Relaxed structures: ZnSe

In ZnSe, a fraction x of the Se atoms was replaced by Te. Every composition used one cell of 8 atoms with 4 of these sites, and the atoms and the lattice relaxed.

ZnSe (I4/m), relaxed in PBEsol (our DFT code):
{"group": "I4/m", "cell": {"a": 10.34, "c": 3.987}, "sites": [["Se", "8h", 0.1067, 0.7222, 0], ["Zn", "8h", 0.1244, 0.2986, 0]]}

ZnSe (I4/m), relaxed in vdW-DF3-opt2 (Quantum ESPRESSO):
{"group": "I4/m", "cell": {"a": 10.425, "c": 3.986}, "sites": [["Se", "8h", 0.1053, 0.7257, 0], ["Zn", "8h", 0.124, 0.303, 0]]}

ZnSe (I4/m), relaxed in HSE12 (our DFT code):
{"group": "I4/m", "cell": {"a": 10.432, "c": 4.031}, "sites": [["Se", "8h", 0.1065, 0.7213, 0], ["Zn", "8h", 0.1248, 0.2981, 0]]}

Zn4TeSe3 (Cm), relaxed in PBEsol (our DFT code):
{"group": "Cm", "cell": {"a": 14.454, "b": 4.064, "c": 10.291, "beta": 132.16}, "sites": [["Se", "2a", 0.2035, 0.5, 0.593], ["Se", "2a", 0.289, 0, 0.3957], ["Se", "2a", 0.3982, 0.5, 0.1626], ["Te", "2a", 0.1027, 0, 0.8479], ["Zn", "2a", 0.1203, 0, 0.4107], ["Zn", "2a", 0.2012, 0.5, 0.8246], ["Zn", "2a", 0.3179, 0, 0.1916], ["Zn", "2a", 0.3674, 0.5, 0.574]]}

Zn4TeSe3 (Cm), relaxed in r2SCAN (our DFT code) (doubtful: this method may have relaxed the cell to another structure than the given one):
{"group": "Cm", "cell": {"a": 13.775, "b": 4.082, "c": 10.022, "beta": 128.75}, "sites": [["Se", "2a", 0.0944, 0, 0.8568], ["Se", "2a", 0.1926, 0.5, 0.5909], ["Se", "2a", 0.314, 0, 0.4195], ["Te", "2a", 0.4054, 0.5, 0.1285], ["Zn", "2a", 0.1299, 0, 0.4176], ["Zn", "2a", 0.1656, 0.5, 0.8065], ["Zn", "2a", 0.3184, 0, 0.1828], ["Zn", "2a", 0.3798, 0.5, 0.5974]]}

Zn4TeSe3 (Cm), relaxed in HSE06 (our DFT code):
{"group": "Cm", "cell": {"a": 14.707, "b": 4.114, "c": 10.433, "beta": 132.56}, "sites": [["Se", "2a", 0.2055, 0.5, 0.5948], ["Se", "2a", 0.287, 0, 0.3939], ["Se", "2a", 0.3981, 0.5, 0.1669], ["Te", "2a", 0.1031, 0, 0.8435], ["Zn", "2a", 0.1209, 0, 0.4123], ["Zn", "2a", 0.2034, 0.5, 0.8258], ["Zn", "2a", 0.3156, 0, 0.1906], ["Zn", "2a", 0.3663, 0.5, 0.5722]]}

Zn2TeSe (Cm), relaxed in PBEsol (our DFT code):
{"group": "Cm", "cell": {"a": 15.066, "b": 4.137, "c": 10.731, "beta": 134.44}, "sites": [["Se", "2a", 0.1071, 0, 0.8257], ["Se", "2a", 0.221, 0.5, 0.6182], ["Te", "2a", 0.2803, 0, 0.3883], ["Te", "2a", 0.3963, 0.5, 0.1631], ["Zn", "2a", 0.1317, 0, 0.4423], ["Zn", "2a", 0.191, 0.5, 0.8114], ["Zn", "2a", 0.2901, 0, 0.1573], ["Zn", "2a", 0.3826, 0.5, 0.5936]]}

Zn2TeSe (Cm), relaxed in r2SCAN (our DFT code):
{"group": "Cm", "cell": {"a": 15.031, "b": 4.162, "c": 10.751, "beta": 133.88}, "sites": [["Se", "2a", 0.1051, 0, 0.8285], ["Se", "2a", 0.2176, 0.5, 0.6171], ["Te", "2a", 0.2836, 0, 0.39], ["Te", "2a", 0.3987, 0.5, 0.1597], ["Zn", "2a", 0.132, 0, 0.4427], ["Zn", "2a", 0.1865, 0.5, 0.8096], ["Zn", "2a", 0.2947, 0, 0.1591], ["Zn", "2a", 0.3819, 0.5, 0.5933]]}

Zn2TeSe (Cm), relaxed in HSE12 (our DFT code):
{"group": "Cm", "cell": {"a": 15.213, "b": 4.181, "c": 10.831, "beta": 134.42}, "sites": [["Se", "2a", 0.1068, 0, 0.8249], ["Se", "2a", 0.2197, 0.5, 0.6173], ["Te", "2a", 0.2816, 0, 0.3897], ["Te", "2a", 0.3964, 0.5, 0.1639], ["Zn", "2a", 0.132, 0, 0.4418], ["Zn", "2a", 0.1911, 0.5, 0.8116], ["Zn", "2a", 0.29, 0, 0.1566], ["Zn", "2a", 0.3825, 0.5, 0.5941]]}

Zn2TeSe (Cm), relaxed in HSE06 (our DFT code):
{"group": "Cm", "cell": {"a": 15.236, "b": 4.186, "c": 10.847, "beta": 134.42}, "sites": [["Se", "2a", 0.1069, 0, 0.8251], ["Se", "2a", 0.2197, 0.5, 0.6173], ["Te", "2a", 0.2814, 0, 0.3896], ["Te", "2a", 0.3963, 0.5, 0.1637], ["Zn", "2a", 0.1319, 0, 0.4418], ["Zn", "2a", 0.1909, 0.5, 0.8114], ["Zn", "2a", 0.2902, 0, 0.1571], ["Zn", "2a", 0.3826, 0.5, 0.594]]}

Zn4Te3Se (Cm), relaxed in r2SCAN (our DFT code) (doubtful: this method may have relaxed the cell to another structure than the given one):
{"group": "Cm", "cell": {"a": 14.2, "b": 4.232, "c": 10.364, "beta": 128.18}, "sites": [["Se", "2a", 0.1862, 0.5, 0.5848], ["Te", "2a", 0.0971, 0, 0.8691], ["Te", "2a", 0.3136, 0, 0.4165], ["Te", "2a", 0.412, 0.5, 0.1323], ["Zn", "2a", 0.1238, 0, 0.4183], ["Zn", "2a", 0.1643, 0.5, 0.7974], ["Zn", "2a", 0.3297, 0, 0.1795], ["Zn", "2a", 0.3733, 0.5, 0.6021]]}

Zn4Te3Se (Cm), relaxed in HSE06 (our DFT code):
{"group": "Cm", "cell": {"a": 15.413, "b": 4.262, "c": 10.88, "beta": 133.09}, "sites": [["Se", "2a", 0.2893, 0, 0.397], ["Te", "2a", 0.1002, 0, 0.8369], ["Te", "2a", 0.215, 0.5, 0.6057], ["Te", "2a", 0.395, 0.5, 0.1657], ["Zn", "2a", 0.1281, 0, 0.4115], ["Zn", "2a", 0.1946, 0.5, 0.8252], ["Zn", "2a", 0.3057, 0, 0.1899], ["Zn", "2a", 0.372, 0.5, 0.5681]]}

ZnTe (I4/m), relaxed in PBEsol (our DFT code):
{"group": "I4/m", "cell": {"a": 11.162, "c": 4.278}, "sites": [["Te", "8h", 0.1058, 0.7235, 0], ["Zn", "8h", 0.1254, 0.2993, 0]]}

ZnTe (I4/m), relaxed in vdW-DF3-opt2 (Quantum ESPRESSO):
{"group": "I4/m", "cell": {"a": 11.262, "c": 4.273}, "sites": [["Te", "8h", 0.1032, 0.7298, 0], ["Zn", "8h", 0.1252, 0.3086, 0]]}
